Crystal record: AgCrF4 (P2/c)

The starting structure is that of LiFeF4 (P2/c), with Fe replaced by Cr, and Li replaced by Ag.

Method
VASP relaxed the atoms and the lattice in PBE+U, with PBE PAW potentials (F, Cr_pv, Ag), a 520 eV cutoff, Gaussian smearing of 0.05 eV, U = 3.7 eV on Cr d and 4×4×4 k-points along the computed cell's own vectors. r2SCAN was run once at that geometry, with no U, from the same starting spins. Its potential for Cr has the 3p shell in the core. The spins are collinear and spin–orbit coupling is left out, so no moment has an orbital part. An atom's moment is the part within a sphere round it, so the atoms' moments needn't add up to the cell's. In a test, such moments on V to Ni lay typically 0.2 to 0.4 μB from measured ordered moments. In a test, a search of spin orders like the one below ended with antiparallel spins for three in four known antiferromagnets, and with parallel ones for seven in eight ferromagnets.

Computing times, on virtual CPUs of a shared Intel Xeon server
Method | k-points | Work | Runs | Total CPU time
PBE+U (VASP) | 4×4×4 | 1 cell of 12 atoms, relaxed | 6 | 3.9 h
r2SCAN (VASP) | 4×4×4 | 1 cell of 12 atoms, fixed geometry | 1 | 35 min
A total includes any relaxation, mostly from another method's geometry, and further runs for band edges, spin states, other properties or references, whose cells and meshes can differ.

The PBE+U formation energy is against the pure elements, each relaxed by the same method but with no U on Cr. It includes the fitted corrections of Wang et al. (2021) that the Materials Project uses: −0.462 eV for each F and −1.999 eV for each Cr. In a test on known compounds, such values lay typically 0.05 eV per atom from measured enthalpies, and over 0.18 in one case of ten. It doesn't show whether the crystal is stable against other compounds.

Structure
The crystal is monoclinic, P2/c (No. 13), with a = 5.257 Å, b = 6.392 Å, c = 5.321 Å, β = 91.6°. These and the sites are of the conventional cell, and the computed one has 12 atoms.

Element | Site | Position | Spin moment in PBE+U (μB) | Spin moment in r2SCAN (μB)
F | 4g | 0.1952, 0.0986, 0.4371 | −0.01 | 0.01
F | 4g | 0.2243, 0.6684, 0.3898 | 0.01 | 0.02
Cr | 2e | 0, 0.1276, 3/4 | 2.93 | 2.88
Ag | 2f | 1/2, 0.3707, 1/4 | −0.01 | −0.01

Results
Property | Method and value
Net spin moment of the 12-atom cell | PBE+U gives 6.00 μB, r2SCAN gives 6.00 μB
Formation energy | PBE+U gives −2.427 eV/atom
Volume | PBE+U gives 14.89 Å³ per atom

In PBE+U the state given has parallel spins, and a gap at the computed k-points. Its spins started with sizes of 4 μB on Cr. The crystal was first relaxed from a start with parallel spins, and two other patterns of signs were then tried at that geometry. The first state is the one given. The nearest other had antiparallel spins that cancel, and lay within 1 meV per atom of Cr of it, above or below. So small a difference leaves the true order open. The relaxation kept the symmetry of the atoms and their starting spins. Any distortions of under 0.02 Å were then averaged out.